Computed properties of La2I5Br (Amm2)

This crystal was built from LaI3 (Cmcm) by replacing 16.7% of the I by Br in an ordered pattern.

How was it computed?
We optimised the atoms and lattice with plane-wave r2SCAN+D3(BJ), keeping the symmetry. For comparison we relaxed it with the hybrid HSE06+D3(BJ) and rVV10.

Computing times, on virtual CPUs of a shared AMD EPYC server
Method | k-points | One run
r2SCAN+D3(BJ) | 6×6×3 | 88 s on 1 CPU
rVV10 | 6×6×3 | 63 s on 1 CPU
DD-RSH-CAM | 4×4×2 | 1.8 min on 2 CPUs
HSE06+D3(BJ) | 4×4×2 | 2.2 min on 2 CPUs
One run is the wall time to compute the 8-atom cell from scratch, at fixed geometry with those k-points, plus any analysis of its bands, orbitals and charges, which differs between methods. One run of DD-RSH-CAM leaves out the run for its permittivity. Semilocal runs correct the energies, forces and stresses of HSE06+D3(BJ) for a coarse k-mesh, and a single run's time leaves them out.

Spin-orbit coupling is left out of the properties listed below, though the crystal holds I. The formation energy's elemental references include the Br2 molecule and the I2 molecule. HSE06+D3(BJ): In tests on layered crystals, this functional made a layer's own lattice about 1% too small, and put the layers about 3% too close. The HSE06+D3(BJ) k-mesh is coarse, which can put its gap about 0.05 eV off.

Where are the atoms?
The crystal is orthorhombic (Amm2). Its primitive cell in extended XYZ format, in Å:
8
Lattice="2.194 -6.984 0 2.194 6.984 0 0 0 10.0436" pbc="T T T"
Br 2.194 1.325 2.511
I 2.194 -1.129 7.533
I 2.194 -5.027 5.653
I 2.194 4.976 4.365
I 2.194 4.976 0.656
I 2.194 -5.027 9.413
La 2.194 -3.651 2.511
La 2.194 3.557 7.533

What is known of its stability?
At 0 K, r2SCAN+D3(BJ) finds no imaginary vibration at the zone centre. Its r2SCAN+D3(BJ) energy of mixing from LaI3 and LaBr3 in the Cmcm structure is +3 meV/atom.

What does the calculation predict?
Property | Method and value
Band gap (eV) | r2SCAN+D3(BJ) gives 2.29, HSE06+D3(BJ) gives 2.55, rVV10 gives 1.79
Formation energy (eV/atom) | r2SCAN+D3(BJ) gives −2.132, HSE06+D3(BJ) gives −2.188, rVV10 gives −2.006
Volume per atom (Å³) | r2SCAN+D3(BJ) gives 38.47, HSE06+D3(BJ) gives 35.79, rVV10 gives 38.50
Bulk modulus (GPa) | HSE06+D3(BJ) gives 25, rVV10 gives 22

In r2SCAN+D3(BJ) the gap is indirect; the valence edge is mainly I p; the conduction edge is mainly La d. The hybrid DD-RSH-CAM in a DFT program disagrees on the band gap, giving 3.33 eV.